Computed properties of Si3C2Ge (C2)

The starting structure is that of SiC (F-43m), with 1/3 of the C replaced by Ge in one ordered arrangement.

Method
The geometry is from PBE (GPAW, 500 eV cutoff) under symmetry constraints. Values from the machine-learned potential SevenNet-0 follow a separate relaxation.

Computing times, on virtual CPUs of a shared server
Method | k-points | One run
PBE (GPAW) | 6×6×4 | 1.9 min on 2 CPUs
r2SCAN (VASP) | 6×6×4 | not given
SevenNet-0 | n/a | under 1 s on 1 CPU
One run is the wall time to compute the 12-atom cell from scratch, at fixed geometry with those k-points, plus any analysis of its bands, orbitals and charges, which differs between methods.

The formation energy's elemental references include diamond-cubic C.

Structure
data_Si3C2Ge
_symmetry_space_group_name_H-M 'C2'
_symmetry_Int_Tables_number 5
_cell_length_a 10.726
_cell_length_b 4.771
_cell_length_c 6.796
_cell_angle_alpha 90
_cell_angle_beta 108.83
_cell_angle_gamma 90
loop_
_atom_site_label
_atom_site_fract_x
_atom_site_fract_y
_atom_site_fract_z
C1 0.3341 0.6693 0.1488
C2 0 0.6682 0
C3 0 0.6609 0.5
Si1 0.146 0.4042 0.609
Si2 0.1632 0.456 0.0619
Si3 0.484 0.3896 0.2334
Ge1 0.1668 0.1664 0.3303

Stability
At 0 K, SevenNet-0 finds no imaginary vibration at the zone centre. In PBE it is unstable against its elements.

Properties
Property | PBE | SevenNet-0
Formation energy (eV/atom) | 0.237 | 0.139
Volume per atom (Å³) | 13.72 | 13.31
Bulk modulus (GPa) | n/a | 144

It has no band gap in PBE.